Computed properties of NaLi7O4 (Imm2)

This crystal was modelled from Li2O (P42/mnm) by replacing 12.5% of the Li by Na in an ordered pattern.

Structure relaxed by HSE06 in our DFT code. Also run on that structure: RPA@r2SCAN (VASP). Relaxed separately: r2SCAN (our DFT code) and the machine-learned potential MACE-MPA-0+D3(BJ).

Computing times, on virtual CPUs of a shared Intel Xeon server
Method | k-points | One run
HSE06 (our DFT code) | 4×4×4 | 3.2 min on 1 CPU
r2SCAN (our DFT code) | 6×6×6 | 2.6 min on 1 CPU
HISS (our DFT code) | 3×3×3 | 3 min on 1 CPU
RPA@r2SCAN (VASP) | n/a | not given
MACE-MPA-0+D3(BJ) | n/a | 1.8 s on 1 CPU
One run is the wall time to compute the 12-atom cell from scratch, at fixed geometry with those k-points, plus any analysis of its bands, orbitals and charges, which differs between methods. Semilocal runs correct the energies, forces and stresses of HSE06 (our DFT code) and HISS (our DFT code) for a coarse k-mesh, and a single run's time leaves them out. The RPA's time for a cell covers about twenty starts of its program, on the primitive cell and several k-meshes, which count as one run.

The RPA's numerical error is about 5 meV per atom in a crystal with a clear gap and 15 in one without, or at times three times that, so it doesn't resolve smaller differences.

Property | Method and value
Band gap (eV) | HSE06 gives 4.58, r2SCAN gives 3.59
Formation energy (eV/atom) | HSE06 gives −1.711, r2SCAN gives −1.804, RPA@r2SCAN gives −1.870, MACE-MPA-0+D3(BJ) gives −1.861
Volume per atom (Å³) | HSE06 gives 10.07, r2SCAN gives 10.11, MACE-MPA-0+D3(BJ) gives 10.02
Harmonic-mean electron mass (m_e) | r2SCAN gives 0.540
Harmonic-mean hole mass (m_e) | r2SCAN gives 1.78

In HSE06 the gap is direct in this ordered cell. The cohesive energies that follow leave out zero-point motion and spin-orbit coupling. Auxiliary-field quantum Monte Carlo (AFQMC, in our DFT code with VASP) gives a cohesive energy of 3.81 ± 0.06 eV/atom at the HSE06 geometry, while PBEsol gives 3.90, r2SCAN gives 3.75, Hartree-Fock gives 2.44 and the RPA on Hartree-Fock's orbitals gives 3.51.

At 0 K, HSE06 finds it unstable, with imaginary vibration at the zone centre (down to 50i cm⁻¹).

The crystal is orthorhombic (Imm2). Its primitive cell in extended XYZ format, in Å:
12
Lattice="4.4068 0.1674 3.1148 0.1674 4.4068 3.1148 -4.4068 -0.1674 3.1148" pbc="T T T"
Na -3.028 1.212 3.115
Li 1.505 1.505 3.115
Li -1.284 2.956 3.115
Li -1.217 3.023 6.23
Li 0.931 3.575 7.806
Li 0.931 3.575 4.654
Li -0.832 0.763 4.691
Li -0.832 0.763 1.539
O 0.023 4.262 3.115
O 0.032 0.032 3.115
O -2.019 2.22 4.751
O 2.388 2.388 4.594

Na has 3 O at 2.15 to 2.17 Å.